Tetragonal CaUSi4 from first principles

This crystal was built from USi2 (I41/amd) by making a 1 + 1 superlattice of U and Ca (001) planes.

How was it computed?
The geometry is from PBEsol (our DFT code, 420 eV cutoff) under symmetry constraints. Single-point runs followed with PBEsol+SOC (VASP).

Computing times, on virtual CPUs of a shared AMD EPYC server
Method | k-points | One run
PBEsol (our DFT code) | 9×9×9 | 67 s on 1 CPU
PBEsol+SOC (VASP) | 9×9×9 | not given
mTASK (VASP) | 9×9×9 | not given
r2SCAN (our DFT code) | 9×9×9 | 70 s on 2 CPUs
One run is the wall time to compute the 6-atom cell from scratch, at fixed geometry with those k-points, plus any analysis of its bands, orbitals and charges, which differs between methods.

In compounds of U, Np and Pu the orbital moment opposes the spin and is usually the larger, so a spin moment doesn't compare with a measured moment. Several 5f metals to which DFT gives moments, such as δ-Pu and UAl2, really have no magnetic order. Spin-orbit coupling is strong in a 5f shell, and a method leaves it out unless its name or settings say otherwise. PBEsol: Without a Hubbard U, the 5f levels lie too near the Fermi level, and PBEsol's volumes for magnetic 5f compounds are typically 4 to 5% below the measured ones. PBEsol+SOC: Without a Hubbard U, the 5f levels lie too near the Fermi level. Bulk CaUSi4 (1 + 1 superlattice) was computed with parallel spins. At its relaxed geometry under PBEsol, the lower of two antiparallel starts ends within 15 meV per magnetic atom, so the true order is left open.

Where are the atoms?
Tetragonal, I-4m2 (No. 119), with a = 3.922 Å, c = 14.301 Å
Si 4e (0, 0, 0.0801), 4f (1/2, 0, 0.1660)
Ca 2c (0, 1/2, 1/4)
U 2b (0, 0, 1/2)

What is known of its stability?
At 0 K, PBEsol finds no imaginary vibration at the zone centre.

What does the calculation predict?
Method | Formation energy (eV/atom) | Spin moment per atom (μB) | Volume per atom (Å³) | Bulk modulus (GPa)
PBEsol | −0.323 | 0.34 | 18.34 | 96
PBEsol+SOC | n/a | 0.26 | n/a | n/a

It has no band gap in PBEsol, and the states at the Fermi level are mainly U f. The hybrid HSE06 in the program VASP has no result, as it failed a test of convergence.